Relaxed structures: ZrAl3

The amount of Hf in ZrAl3 was varied, by putting it in place of one Zr atom in cells of 40 and 16 atoms. In each cell the atoms and the lattice relaxed.

Hf substituting for Zr in ZrAl3 (I4/mmm), 10% Hf, relaxed in r2SCAN (VASP):
{"group": "I4", "cell": {"a": 8.938, "c": 17.183}, "sites": [["Al", "2a", 0, 0, 0.5742], ["Al", "2a", 0, 0, 0.8256], ["Al", "4b", 0, 0.5, 0.2], ["Al", "4b", 0, 0.5, 0.4501], ["Al", "8c", 0.0996, 0.1994, 0.1996], ["Al", "8c", 0.0997, 0.1994, 0.9504], ["Al", "8c", 0.0998, 0.7008, 0.0743], ["Al", "8c", 0.1, 0.7, 0.3258], ["Al", "8c", 0.1002, 0.2001, 0.7], ["Al", "8c", 0.1002, 0.2, 0.4501], ["Hf", "2a", 0, 0, 0.0808], ["Zr", "2a", 0, 0, 0.3189], ["Zr", "8c", 0.0997, 0.6999, 0.5813], ["Zr", "8c", 0.1001, 0.7, 0.8187]]}

Hf substituting for Zr in ZrAl3 (I4/mmm), 10% Hf, relaxed in PBE (VASP):
{"group": "I4", "cell": {"a": 8.979, "c": 17.304}, "sites": [["Al", "2a", 0, 0, 0.5746], ["Al", "2a", 0, 0, 0.8252], ["Al", "4b", 0, 0.5, 0.2], ["Al", "4b", 0, 0.5, 0.45], ["Al", "8c", 0.0997, 0.1995, 0.1997], ["Al", "8c", 0.0998, 0.1996, 0.9503], ["Al", "8c", 0.0999, 0.7005, 0.0747], ["Al", "8c", 0.0999, 0.7, 0.3254], ["Al", "8c", 0.1002, 0.2, 0.7], ["Al", "8c", 0.1002, 0.2, 0.4501], ["Hf", "2a", 0, 0, 0.0807], ["Zr", "2a", 0, 0, 0.3189], ["Zr", "8c", 0.0997, 0.6999, 0.5812], ["Zr", "8c", 0.1001, 0.7, 0.8188]]}

Hf substituting for Zr in ZrAl3 (I4/mmm), 25% Hf, relaxed in r2SCAN (VASP):
16
Lattice="-3.9936 3.9936 0 -3.9931 -3.9931 0 1.9965 1.9965 8.5817" pbc="T T T"
Al -3.993 -2.002 0.007
Al -5.996 0 0.007
Al -1.991 0 0.007
Al -3.993 2.003 0.007
Zr -3.993 0 2.035
Hf 0 0 2.041
Al -1.997 -1.997 2.156
Al -1.997 1.997 2.157
Al -1.992 0 4.283
Al -3.994 2.002 4.283
Al 0 1.992 4.283
Al -2.002 3.994 4.283
Al -3.993 0 6.423
Al 0 0 6.428
Zr -1.997 -1.997 6.541
Zr -1.997 1.997 6.55

Hf substituting for Zr in ZrAl3 (I4/mmm), 25% Hf, relaxed in PBE (VASP):
16
Lattice="-4.0127 4.0127 0 -4.0124 -4.0124 0 2.0062 2.0062 8.6462" pbc="T T T"
Al -4.013 -2.011 0.005
Al -6.024 0 0.005
Al -2.001 0 0.005
Al -4.012 2.012 0.005
Zr -4.013 0 2.052
Hf 0 0 2.059
Al -2.006 -2.006 2.165
Al -2.006 2.006 2.166
Al -2.003 0 4.317
Al -4.013 2.01 4.317
Al 0 2.003 4.317
Al -2.01 4.013 4.317
Al -4.013 0 6.479
Al 0 0 6.482
Zr -2.006 -2.006 6.589
Zr -2.006 2.006 6.597
